Relaxed structures: In2B2As3Sb

Films of In2B2As3Sb with (010) faces were cut to different thicknesses. Each has the bulk's composition, and bare surfaces. Indices refer to the conventional cell of the ordered crystal (Cm). The in-plane lattice was held at the bulk's, and all atoms relaxed.

The (010) surface of In2B2As3Sb (Cm), 3.7 Å film, relaxed in r2SCAN:
16
Lattice="7.027 0.0004 0 -2.0158 12.7826 0 0 0 14.8596" pbc="T T F"
As 2.952 0.209 5.882
As 3.912 9.572 6.099
Sb 0.862 2.97 6.396
In 1.613 10.638 6.759
B 1.301 0.786 6.916
As -0.937 5.989 6.959
In 4.903 0.967 7.422
In 3.895 7.358 7.438
B 5.194 10.414 7.358
B 6.202 4.023 7.502
B 0.293 7.178 7.944
As -1.945 12.38 7.901
In 2.621 4.246 8.1
Sb -0.145 9.361 8.464
As 4.919 3.181 8.761
As 1.945 6.601 8.978

The (010) surface of In2B2As3Sb (Cm), 3.7 Å film, relaxed in PBEsol:
16
Lattice="7.0804 0 0 -2.0318 12.733 0 0 0 14.8596" pbc="T T F"
As 2.966 0.229 5.914
As 3.931 9.538 6.098
Sb 0.863 2.95 6.439
In 1.637 10.609 6.774
B 1.316 0.785 6.953
As -0.947 5.951 6.962
B 5.233 10.365 7.343
In 4.951 0.956 7.427
In 3.935 7.323 7.433
B 6.248 3.998 7.517
B 0.3 7.152 7.907
As -1.963 12.317 7.898
In 2.653 4.243 8.086
Sb -0.153 9.316 8.421
As 4.947 3.171 8.761
As 1.95 6.595 8.946

The (010) surface of In2B2As3Sb (Cm), 5.6 Å film, relaxed in r2SCAN:
24
Lattice="7.027 0.0004 0 -2.0158 12.7826 0 0 0 16.7192" pbc="T T F"
Sb 0.815 2.871 6.045
As 3.012 0.307 6.121
As 4.214 9.978 6.382
As -0.684 6.048 6.48
In 1.659 10.597 6.6
In 4.027 7.355 6.685
B 1.221 0.791 6.933
B 6.161 4.066 6.977
In 4.531 0.698 8.36
As 4.856 3.334 8.36
In 2.185 3.885 8.36
As 2.081 6.498 8.36
B -0.045 6.849 8.36
Sb -0.086 9.209 8.36
B 4.907 10.361 8.36
As -1.897 12.561 8.36
B 6.161 4.066 9.742
B 1.221 0.791 9.786
In 4.027 7.355 10.034
In 1.659 10.597 10.119
As -0.684 6.048 10.239
As 4.214 9.978 10.337
As 3.012 0.307 10.598
Sb 0.815 2.871 10.674

The (010) surface of In2B2As3Sb (Cm), 5.6 Å film, relaxed in PBEsol:
24
Lattice="7.0804 0 0 -2.0318 12.733 0 0 0 16.7192" pbc="T T F"
As 2.995 0.336 6.128
Sb 0.791 2.837 6.073
As 4.271 9.957 6.396
As -0.683 5.998 6.543
In 1.709 10.596 6.645
In 4.079 7.341 6.718
B 1.232 0.795 7.004
B 6.248 4.035 7.095
In 4.526 0.651 8.36
As 4.852 3.29 8.36
In 2.148 3.842 8.36
As 2.088 6.473 8.36
B -0.025 6.848 8.36
Sb -0.074 9.19 8.36
B 4.949 10.305 8.36
As -1.937 12.491 8.36
B 6.248 4.035 9.624
B 1.232 0.795 9.715
In 4.079 7.341 10.001
In 1.709 10.596 10.074
As -0.683 5.998 10.176
As 4.271 9.957 10.323
As 2.995 0.336 10.591
Sb 0.791 2.837 10.646

The (010) surface of In2B2As3Sb (Cm), 7.4 Å film, relaxed in r2SCAN:
32
Lattice="7.027 0.0004 0 -2.0158 12.7826 0 0 0 18.5788" pbc="T T F"
Sb 0.749 2.823 6.026
As 3.041 0.359 6.144
As 4.218 10.012 6.342
As -0.726 6.047 6.53
In 1.695 10.656 6.632
In 4.041 7.424 6.783
B 1.248 0.794 6.988
B 6.197 4.074 7.07
In 2.376 3.902 8.099
As 2.066 6.483 8.233
In 4.653 0.754 8.274
B 0.003 6.92 8.33
Sb -0.063 9.247 8.254
B 4.964 10.43 8.273
As -1.853 12.562 8.413
As 4.976 3.386 8.518
As 3.968 9.778 10.061
B 1.011 0.528 10.249
As -0.845 6.171 10.165
As 3.074 0.092 10.346
Sb 0.945 2.856 10.325
B 5.972 4.038 10.306
In 3.645 7.145 10.305
In 1.368 10.294 10.479
B 5.189 10.465 11.509
B 0.24 7.185 11.591
In 5.049 1.032 11.796
In 2.703 4.265 11.947
As -1.734 12.439 12.049
As 5.226 3.62 12.237
As 2.033 6.75 12.435
Sb -0.259 9.214 12.553

The (010) surface of In2B2As3Sb (Cm), 7.4 Å film, relaxed in PBEsol:
32
Lattice="7.0804 0 0 -2.0318 12.733 0 0 0 18.5788" pbc="T T F"
Sb 0.768 2.803 6.086
As 3.056 0.395 6.22
As 4.252 9.991 6.393
As -0.734 6.011 6.53
In 1.727 10.642 6.706
In 4.092 7.399 6.828
B 1.255 0.795 7.053
B 6.252 4.049 7.086
In 2.403 3.876 8.15
As 2.049 6.458 8.185
Sb -0.09 9.203 8.234
In 4.69 0.726 8.345
B -0.009 6.889 8.318
B 5.003 10.391 8.311
As 5.018 3.363 8.514
As -1.867 12.505 8.45
As -0.851 6.139 10.129
As 4.002 9.73 10.064
In 3.674 7.093 10.234
B 1.007 0.523 10.261
Sb 0.926 2.836 10.345
B 6.019 4.025 10.268
As 3.065 0.091 10.394
In 1.387 10.242 10.429
B 0.24 7.161 11.525
B 5.236 10.416 11.493
In 5.108 1.032 11.75
In 2.743 4.276 11.872
As -1.75 12.377 12.048
As 5.267 3.625 12.186
As 2.04 6.761 12.358
Sb -0.248 9.17 12.493

The (010) surface of In2B2As3Sb (Cm), 9.3 Å film, relaxed in r2SCAN:
40
Lattice="7.027 0.0004 0 -2.0158 12.7826 0 0 0 20.4384" pbc="T T F"
Sb 0.725 2.813 5.958
As 3.001 0.355 6.085
As 4.231 10.056 6.465
As -0.682 6.075 6.559
In 1.691 10.676 6.615
In 4.084 7.46 6.785
B 1.238 0.802 6.973
B 6.225 4.094 7.029
In 2.375 3.916 8.011
In 4.652 0.782 8.209
As 2.093 6.499 8.192
Sb -0.066 9.225 8.18
As 4.972 3.397 8.445
B 0.031 6.9 8.396
B 5.003 10.448 8.403
As -1.853 12.58 8.44
As 3.086 0.108 10.219
B 1.032 0.597 10.219
Sb 0.975 2.904 10.219
B 5.958 4.036 10.219
As -0.816 6.161 10.219
In 3.704 7.165 10.219
As 4.086 9.841 10.219
In 1.508 10.323 10.219
As 4.972 3.397 11.993
B 0.031 6.9 12.042
B 5.003 10.448 12.036
As -1.853 12.58 11.998
In 4.652 0.782 12.23
As 2.093 6.499 12.246
Sb -0.066 9.225 12.258
In 2.375 3.916 12.427
B 6.225 4.094 13.409
B 1.238 0.802 13.465
In 4.084 7.46 13.654
In 1.691 10.676 13.823
As -0.682 6.075 13.88
As 4.231 10.056 13.973
As 3.001 0.355 14.353
Sb 0.725 2.813 14.481

The (010) surface of In2B2As3Sb (Cm), 9.3 Å film, relaxed in PBEsol:
40
Lattice="7.0804 0 0 -2.0318 12.733 0 0 0 20.4384" pbc="T T F"
Sb 0.735 2.793 6.007
As 3 0.369 6.133
As 4.271 10.028 6.518
As -0.672 6.047 6.594
In 1.726 10.656 6.718
In 4.145 7.435 6.876
B 1.243 0.801 7.022
B 6.296 4.073 7.067
In 2.4 3.899 8.04
In 4.688 0.768 8.24
As 2.082 6.482 8.194
Sb -0.095 9.181 8.193
B 0.021 6.868 8.425
B 5.039 10.413 8.435
As 5.015 3.382 8.457
As -1.871 12.527 8.462
As 3.08 0.109 10.219
B 1.031 0.599 10.219
Sb 0.967 2.889 10.219
B 6.004 4.014 10.219
As -0.824 6.128 10.219
In 3.73 7.121 10.219
As 4.119 9.802 10.219
In 1.525 10.274 10.219
As 5.015 3.382 11.981
B 0.021 6.868 12.013
B 5.039 10.413 12.004
As -1.871 12.527 11.976
In 4.688 0.768 12.199
As 2.082 6.482 12.244
Sb -0.095 9.181 12.245
In 2.4 3.899 12.398
B 1.243 0.801 13.416
B 6.296 4.073 13.372
In 4.145 7.435 13.562
In 1.726 10.656 13.72
As -0.672 6.047 13.845
As 4.271 10.028 13.92
As 3 0.369 14.305
Sb 0.735 2.793 14.431
